Relaxed structures: Au2Cu2Sn3Bi

One point defect at a time was put into Au2Cu2Sn3Bi: Cu-on-Au antisite (next to 3 Bi, 2 Cu and 3 Sn); Sn-on-Au antisite (next to 3 Bi, 2 Cu and 3 Sn); C interstitial. The perfect cell has 32 atoms. Its lattice was held, and the atoms relaxed.

Au2Cu2Sn3Bi (P3m1), relaxed in r2SCAN+rVV10:
{"group": "P3m1", "cell": {"a": 4.3, "c": 10.555}, "sites": [["Au", "1a", 0, 0, 0.0076], ["Au", "1a", 0, 0, 0.4977], ["Bi", "1b", "1/3", "2/3", 0.8623], ["Cu", "1a", 0, 0, 0.2528], ["Cu", "1a", 0, 0, 0.7453], ["Sn", "1b", "1/3", "2/3", 0.3649], ["Sn", "1c", "2/3", "1/3", 0.1405], ["Sn", "1c", "2/3", "1/3", 0.6289]]}

A neutral Cu-on-Au antisite (next to 3 Bi, 2 Cu and 3 Sn) in Au2Cu2Sn3Bi (P3m1), 32-atom cell, relaxed in r2SCAN:
{"group": "P3m1", "cell": {"a": 8.648, "c": 10.611}, "sites": [["Au", "1b", "1/3", "2/3", 0.5054], ["Au", "3d", 0.3327, 0.1663, 0.9923], ["Au", "3d", 0.3342, 0.1671, 0.5016], ["Bi", "1a", 0, 0, 0.1403], ["Bi", "3d", 0.0112, 0.5056, 0.1303], ["Cu", "1b", "1/3", "2/3", 0.2555], ["Cu", "1b", "1/3", "2/3", 0.7549], ["Cu", "1b", "1/3", "2/3", 0.9917], ["Cu", "3d", 0.3306, 0.1653, 0.7473], ["Cu", "3d", 0.3379, 0.169, 0.2528], ["Sn", "1a", 0, 0, 0.637], ["Sn", "1c", "2/3", "1/3", 0.3678], ["Sn", "1c", "2/3", "1/3", 0.8583], ["Sn", "3d", 0.1669, 0.3337, 0.3707], ["Sn", "3d", 0.1703, 0.3407, 0.8649], ["Sn", "3d", 0.5001, 0.0001, 0.6364]]}

A neutral Cu-on-Au antisite (next to 3 Bi, 2 Cu and 3 Sn) in Au2Cu2Sn3Bi (P3m1), 32-atom cell, relaxed in PBEsol:
{"group": "P3m1", "cell": {"a": 8.608, "c": 10.507}, "sites": [["Au", "1a", 0, 0, 0.505], ["Au", "3d", 0.001, 0.5005, 0.5014], ["Au", "3d", 0.5003, 0.0007, 0.9931], ["Bi", "1c", "2/3", "1/3", 0.1392], ["Bi", "3d", 0.161, 0.322, 0.1295], ["Cu", "1a", 0, 0, 0.2547], ["Cu", "1a", 0, 0, 0.7547], ["Cu", "1a", 0, 0, 0.9925], ["Cu", "3d", 0.0046, 0.5023, 0.2524], ["Cu", "3d", 0.5014, 0.0028, 0.7476], ["Sn", "1b", "1/3", "2/3", 0.3674], ["Sn", "1b", "1/3", "2/3", 0.8597], ["Sn", "1c", "2/3", "1/3", 0.6361], ["Sn", "3d", 0.1667, 0.3334, 0.6359], ["Sn", "3d", 0.3256, 0.1628, 0.8662], ["Sn", "3d", 0.3329, 0.1665, 0.3706]]}

A neutral Cu-on-Au antisite (next to 3 Bi, 2 Cu and 3 Sn) in Au2Cu2Sn3Bi (P3m1), 32-atom cell, relaxed in r2SCAN+rVV10:
{"group": "P3m1", "cell": {"a": 8.599, "c": 10.555}, "sites": [["Au", "1a", 0, 0, 0.5052], ["Au", "3d", 0.001, 0.5005, 0.5015], ["Au", "3d", 0.5003, 0.0007, 0.9926], ["Bi", "1c", "2/3", "1/3", 0.1404], ["Bi", "3d", 0.1611, 0.3222, 0.1303], ["Cu", "1a", 0, 0, 0.2551], ["Cu", "1a", 0, 0, 0.7549], ["Cu", "1a", 0, 0, 0.992], ["Cu", "3d", 0.0047, 0.5024, 0.2527], ["Cu", "3d", 0.5014, 0.0029, 0.7474], ["Sn", "1b", "1/3", "2/3", 0.3677], ["Sn", "1b", "1/3", "2/3", 0.8582], ["Sn", "1c", "2/3", "1/3", 0.637], ["Sn", "3d", 0.1667, 0.3333, 0.6367], ["Sn", "3d", 0.3261, 0.1631, 0.8648], ["Sn", "3d", 0.333, 0.1665, 0.3707]]}

A neutral Sn-on-Au antisite (next to 3 Bi, 2 Cu and 3 Sn) in Au2Cu2Sn3Bi (P3m1), 32-atom cell, relaxed in r2SCAN:
{"group": "P3m1", "cell": {"a": 8.648, "c": 10.611}, "sites": [["Au", "1a", 0, 0, 0.5013], ["Au", "3d", 0.0002, 0.5001, 0.5026], ["Au", "3d", 0.0004, 0.5002, 0.9919], ["Bi", "1c", "2/3", "1/3", 0.1372], ["Bi", "3d", 0.1729, 0.3457, 0.1453], ["Cu", "1a", 0, 0, 0.254], ["Cu", "1a", 0, 0, 0.7464], ["Cu", "3d", 0.0036, 0.5018, 0.7463], ["Cu", "3d", 0.5024, 0.0049, 0.2564], ["Sn", "1a", 0, 0, 0.9926], ["Sn", "1b", "1/3", "2/3", 0.3741], ["Sn", "1b", "1/3", "2/3", 0.8593], ["Sn", "1c", "2/3", "1/3", 0.6329], ["Sn", "3d", 0.166, 0.332, 0.6375], ["Sn", "3d", 0.3324, 0.1662, 0.3698], ["Sn", "3d", 0.347, 0.1735, 0.8509]]}

A neutral Sn-on-Au antisite (next to 3 Bi, 2 Cu and 3 Sn) in Au2Cu2Sn3Bi (P3m1), 32-atom cell, relaxed in PBEsol:
{"group": "P3m1", "cell": {"a": 8.608, "c": 10.507}, "sites": [["Au", "1a", 0, 0, 0.5014], ["Au", "3d", 0.0001, 0.5, 0.5024], ["Au", "3d", 0.0003, 0.5002, 0.9929], ["Bi", "1c", "2/3", "1/3", 0.1359], ["Bi", "3d", 0.1731, 0.3462, 0.1443], ["Cu", "1a", 0, 0, 0.2534], ["Cu", "1a", 0, 0, 0.7472], ["Cu", "3d", 0.0044, 0.5022, 0.7465], ["Cu", "3d", 0.5025, 0.0051, 0.256], ["Sn", "1a", 0, 0, 0.9933], ["Sn", "1b", "1/3", "2/3", 0.3742], ["Sn", "1b", "1/3", "2/3", 0.8611], ["Sn", "1c", "2/3", "1/3", 0.6319], ["Sn", "3d", 0.166, 0.3321, 0.6365], ["Sn", "3d", 0.3324, 0.1662, 0.3701], ["Sn", "3d", 0.3482, 0.1741, 0.8519]]}

A neutral Sn-on-Au antisite (next to 3 Bi, 2 Cu and 3 Sn) in Au2Cu2Sn3Bi (P3m1), 32-atom cell, relaxed in r2SCAN+rVV10:
{"group": "P3m1", "cell": {"a": 8.599, "c": 10.555}, "sites": [["Au", "1a", 0, 0, 0.5011], ["Au", "3d", 0, 0.5, 0.5025], ["Au", "3d", 0.0003, 0.5002, 0.9922], ["Bi", "1c", "2/3", "1/3", 0.1372], ["Bi", "3d", 0.1728, 0.3457, 0.1452], ["Cu", "1a", 0, 0, 0.2536], ["Cu", "1a", 0, 0, 0.7466], ["Cu", "3d", 0.0038, 0.5019, 0.7464], ["Cu", "3d", 0.5025, 0.005, 0.2563], ["Sn", "1a", 0, 0, 0.9927], ["Sn", "1b", "1/3", "2/3", 0.3741], ["Sn", "1b", "1/3", "2/3", 0.8594], ["Sn", "1c", "2/3", "1/3", 0.6329], ["Sn", "3d", 0.166, 0.3319, 0.6373], ["Sn", "3d", 0.3324, 0.1662, 0.37], ["Sn", "3d", 0.3467, 0.1733, 0.851]]}

A neutral C interstitial in Au2Cu2Sn3Bi (P3m1), 32-atom cell, relaxed in r2SCAN:
33
Lattice="8.6478 0 0 -4.3239 7.4892 0 0 0 10.6113" pbc="T T T"
Bi -0.002 2.514 1.486
Bi 4.326 2.514 1.486
Bi -2.162 6.259 1.477
Bi 2.162 6.258 1.502
Cu -0.012 0.031 2.703
Cu 4.336 0.031 2.703
Cu 2.162 3.745 2.745
Cu -2.162 3.77 2.713
Sn 2.162 1.267 3.921
Sn 6.486 1.28 3.918
Sn -0.003 5.025 3.923
Sn 4.327 5.025 3.923
Au 0.065 0.009 5.313
Au 4.258 0.009 5.313
Au -2.162 3.816 5.339
Au 2.162 3.833 5.338
Sn 2.162 6.447 6.578
Sn -0.027 2.407 6.747
Sn 4.351 2.407 6.747
Sn -2.162 6.227 6.814
C 2.162 2.654 7.314
Cu 6.486 3.712 7.943
Cu 0.013 7.426 7.951
Cu 4.31 7.426 7.951
Cu 2.162 4.399 8.091
Sn 6.486 1.217 9.148
Sn 2.162 1.277 9.117
Sn -0.098 5.041 9.241
Sn 4.422 5.041 9.241
Au 0.002 0.037 10.554
Au 4.322 0.037 10.554
Au 6.486 3.703 10.562
Au 2.162 3.751 10.583

A neutral C interstitial in Au2Cu2Sn3Bi (P3m1), 32-atom cell, relaxed in PBEsol:
33
Lattice="8.608 0 0 -4.304 7.4548 0 0 0 10.507" pbc="T T T"
Bi 0.004 2.505 1.466
Bi 4.3 2.505 1.466
Bi -2.152 6.224 1.456
Bi 2.152 6.229 1.465
Cu -0.01 0.029 2.671
Cu 4.314 0.029 2.671
Cu -2.152 3.747 2.684
Cu 2.152 3.74 2.72
Sn 2.152 1.272 3.891
Sn 6.456 1.273 3.883
Sn -0.002 5 3.886
Sn 4.306 5 3.886
Au 0.063 0.007 5.258
Au 4.241 0.007 5.258
Au -2.152 3.8 5.287
Au 2.152 3.804 5.303
Sn 2.152 6.417 6.517
Sn -0.057 2.399 6.685
Sn 4.361 2.399 6.685
Sn -2.152 6.209 6.735
C 2.152 2.623 7.206
Cu 6.456 3.711 7.873
Cu 0.014 7.395 7.875
Cu 4.29 7.395 7.875
Cu 2.152 4.355 7.996
Sn 2.152 1.273 9.034
Sn 6.456 1.214 9.076
Sn -0.092 5.015 9.156
Sn 4.396 5.015 9.156
Au 0.008 0.04 10.458
Au 4.296 0.04 10.458
Au 2.152 3.735 10.479
Au 6.456 3.687 10.47

A neutral C interstitial in Au2Cu2Sn3Bi (P3m1), 32-atom cell, relaxed in r2SCAN+rVV10:
33
Lattice="8.5991 0 0 -4.2995 7.447 0 0 0 10.5554" pbc="T T T"
Bi 0.002 2.501 1.478
Bi 4.298 2.501 1.478
Bi -2.15 6.22 1.471
Bi 2.15 6.222 1.489
Cu -0.01 0.03 2.686
Cu 4.31 0.03 2.686
Cu -2.15 3.745 2.698
Cu 2.15 3.73 2.729
Sn 2.15 1.27 3.902
Sn 6.449 1.27 3.898
Sn -0.005 4.997 3.905
Sn 4.304 4.997 3.905
Au 0.069 0.014 5.282
Au 4.231 0.014 5.282
Au -2.15 3.792 5.311
Au 2.15 3.814 5.315
Sn 2.15 6.416 6.537
Sn -0.034 2.4 6.714
Sn 4.333 2.4 6.714
Sn -2.15 6.196 6.776
C 2.15 2.624 7.285
Cu 6.449 3.694 7.904
Cu 0.017 7.383 7.909
Cu 4.282 7.383 7.909
Cu 2.15 4.378 8.037
Sn 6.449 1.211 9.099
Sn 2.15 1.256 9.081
Sn -0.096 5.008 9.189
Sn 4.396 5.008 9.189
Au 0.002 0.036 10.5
Au 4.298 0.036 10.5
Au 2.15 3.727 10.52
Au 6.449 3.68 10.511
